Tetragonal Sc2Ru3Pd3C2 from first principles

Sc2Ru3Pd3C2 was modelled from Sc2Ru3Ni3C2 (P-4m2; itself made from ScCo3C by substitution) by replacing Ni by Pd.

How was it computed?
The geometry is from PBE (VASP, 520 eV cutoff) under symmetry constraints. Values from the machine-learned potential PET-OMat-S follow a separate relaxation.

Computing times, on virtual CPUs of a shared Intel Xeon (Granite Rapids) server
Method | k-points | One run
PBE (VASP) | 8×8×4 | not given
r2SCAN (our DFT code) | 8×8×4 | 2.5 min on 1 CPU
PET-OMat-S | n/a | under 1 s on 1 CPU
One run is the wall time to compute the 10-atom cell from scratch, at fixed geometry with those k-points, plus any analysis of its bands, orbitals and charges, which differs between methods.

The density of states is a broadened average over interpolated bands, and can be 20% or more from the value at the Fermi level itself. The formation energy's elemental references include diamond-cubic C.

Where are the atoms?
The crystal is tetragonal (P-4m2). Its primitive cell in extended XYZ format, in Å:
10
Lattice="-4.111 0 0 0 -4.111 0 0 0 8.3141" pbc="T T T"
C -2.056 -2.056 2.102
C -2.056 -2.056 6.212
Sc 0 0 0
Sc 0 0 4.157
Pd -2.056 -2.056 0
Pd 0 -2.056 2.107
Pd -2.056 0 6.207
Ru -2.056 0 2.144
Ru -2.056 -2.056 4.157
Ru 0 -2.056 6.17

What does the calculation predict?
Property | Method and value
Formation energy (eV/atom) | PBE gives −0.270, PET-OMat-S gives −0.272
Volume per atom (Å³) | PBE gives 14.05, PET-OMat-S gives 14.05
Bulk modulus (GPa) | PET-OMat-S gives 191
Density of states at E_F (states/eV per atom) | PBE gives 0.55
Highest phonon at Γ (cm⁻¹) | PET-OMat-S gives 599

It has no band gap in PBE, and the states at the Fermi level are mainly Ru d and Pd d.

What is known of its stability?
At 0 K, PBE in our DFT code finds no imaginary vibration at the zone centre.